Relaxed structures: In2SnTe

In In2SnTe, one In atom in 16 was replaced by Zn or Cd. All runs used one cell of 32 atoms, in which the atoms and the lattice relaxed.

In2SnTe (I-42d), relaxed in r2SCANh:
{"group": "I-42d", "cell": {"a": 6.585, "c": 13.353}, "sites": [["In", "8d", 0.2291, 0.25, 0.125], ["Sn", "4a", 0, 0, 0], ["Te", "4b", 0, 0, 0.5]]}

Zn substituting for In in In2SnTe (I-42d), 1 in 16, relaxed in r2SCAN:
32
Lattice="6.6024 -6.6156 -0.0003 6.6024 6.6156 -0.0003 -6.6033 0 13.1939" pbc="T T T"
Sn 6.599 -6.589 0.017
Te 3.314 -3.295 0.022
Sn 6.592 -0.013 0.049
In 5.147 -4.891 1.709
In 8.091 -1.697 1.714
In 1.538 -1.616 1.673
In 5.05 1.657 1.684
Te 9.916 0.022 3.286
Sn 6.591 3.335 3.307
Te 3.265 0.043 3.372
Sn 6.767 -3.417 3.475
In 4.99 -1.788 4.912
Zn 1.65 1.616 4.948
In 8.253 1.796 4.947
In 4.913 4.827 4.983
Sn 3.136 3.198 6.42
Te 0.036 0.043 6.523
Sn 3.312 -3.281 6.588
Te 6.589 0.022 6.609
In 1.762 -1.616 8.222
In -1.75 1.657 8.211
In 4.756 1.725 8.186
In 1.812 4.919 8.181
Sn -3.291 -0.013 9.847
Te -0.013 -3.295 9.873
Sn 3.304 0.026 9.878
Te 0.01 3.311 9.91
In 1.652 -5.108 11.509
In -1.651 -1.508 11.544
In 4.951 -1.503 11.544
In 1.648 1.508 11.58
Te 3.29 -3.304 13.179

Zn substituting for In in In2SnTe (I-42d), 1 in 16, relaxed in PBEsol:
32
Lattice="6.5757 -6.5933 -0.0012 6.5757 6.5933 -0.0012 -6.5785 0 13.0897" pbc="T T T"
Sn 6.576 -6.564 0.021
Te 3.307 -3.292 0.023
Sn 6.556 -0.014 0.052
In 5.129 -4.867 1.703
In 8.071 -1.69 1.7
In 1.554 -1.615 1.651
In 5.013 1.66 1.671
Te 9.881 0.027 3.252
Sn 6.575 3.322 3.276
Te 3.252 0.046 3.351
Sn 6.755 -3.399 3.472
In 4.965 -1.77 4.887
Zn 1.643 1.563 4.908
In 8.218 1.769 4.907
In 4.896 4.824 4.927
Sn 3.107 3.194 6.343
Sn 3.286 -3.271 6.539
Te 0.034 0.046 6.465
Te 6.556 0.027 6.561
In -1.727 1.66 8.145
In 4.732 1.726 8.111
In 1.791 4.903 8.114
In 1.731 -1.615 8.165
Te -0.022 -3.292 9.793
Sn -3.27 -0.014 9.764
Sn 3.285 0.029 9.794
Te 0.011 3.305 9.834
In 1.648 -5.083 11.411
In -1.646 -1.523 11.453
In 4.929 -1.504 11.451
In 1.635 1.511 11.493
Te 3.272 -3.288 13.07

Cd substituting for In in In2SnTe (I-42d), 1 in 16, spin-polarized, relaxed in r2SCAN:
32
Lattice="6.6099 -6.6742 -0.0212 6.6099 6.6742 -0.0212 -6.6532 0 13.2566" pbc="T T T"
Sn 0.013 -0.002 0.029
In 1.546 -1.703 1.635
In 8.124 -1.645 1.644
In 5.084 1.668 1.635
In 5.179 -4.964 1.692
Te 3.33 -0.046 3.26
Te 9.931 0.049 3.269
Sn 6.591 3.35 3.286
Sn 6.727 -3.322 3.387
In 8.246 1.813 4.937
In 4.913 4.87 4.94
In 4.969 -1.804 4.954
Cd 1.636 1.586 4.958
Sn 3.156 3.352 6.508
Sn 3.292 -3.324 6.609
Te 6.562 0.049 6.605
Te -0.058 -0.046 6.656
In 4.704 1.71 8.203
In 1.727 -1.703 8.281
In -1.811 1.668 8.281
In 1.759 5.03 8.25
Te -0.075 -3.353 9.93
Sn -3.345 0.022 9.946
Sn 3.26 -0.002 9.887
Te -0.026 3.36 9.932
In 1.602 -5.139 11.589
In -1.69 -1.528 11.586
In 4.92 -1.508 11.565
In 1.628 1.535 11.562
Te -3.306 -3.353 13.242
Te 3.256 -3.314 13.219
Sn -0.036 0.022 13.227

Cd substituting for In in In2SnTe (I-42d), 1 in 16, spin-polarized, relaxed in PBEsol:
32
Lattice="6.5924 -6.6391 -0.0114 6.5924 6.6391 -0.0114 -6.6162 0 13.141" pbc="T T T"
Sn -0.001 -0.003 0.038
In 1.557 -1.686 1.628
In 8.107 -1.641 1.65
In 5.059 1.67 1.628
In 5.141 -4.918 1.684
Te 3.324 -0.035 3.243
Te 9.91 0.04 3.253
Sn 6.584 3.329 3.275
Sn 6.713 -3.323 3.383
In 4.958 -1.779 4.918
Cd 1.639 1.564 4.921
In 8.232 1.777 4.909
In 4.913 4.86 4.912
Sn 3.158 3.316 6.447
Sn 3.286 -3.31 6.555
Te -0.045 -0.035 6.598
Te 6.553 0.04 6.566
In 4.73 1.721 8.147
In 1.721 -1.686 8.214
In -1.78 1.67 8.214
In 1.763 4.998 8.18
Sn 3.279 -0.003 9.804
Te -0.049 -3.335 9.857
Sn -3.321 0.021 9.859
Te -0.006 3.34 9.852
In 1.612 -5.105 11.505
In -1.669 -1.53 11.491
In 4.923 -1.517 11.48
In 1.643 1.534 11.466
Te -3.289 -3.335 13.126
Te 3.26 -3.3 13.119
Sn -0.017 0.021 13.123
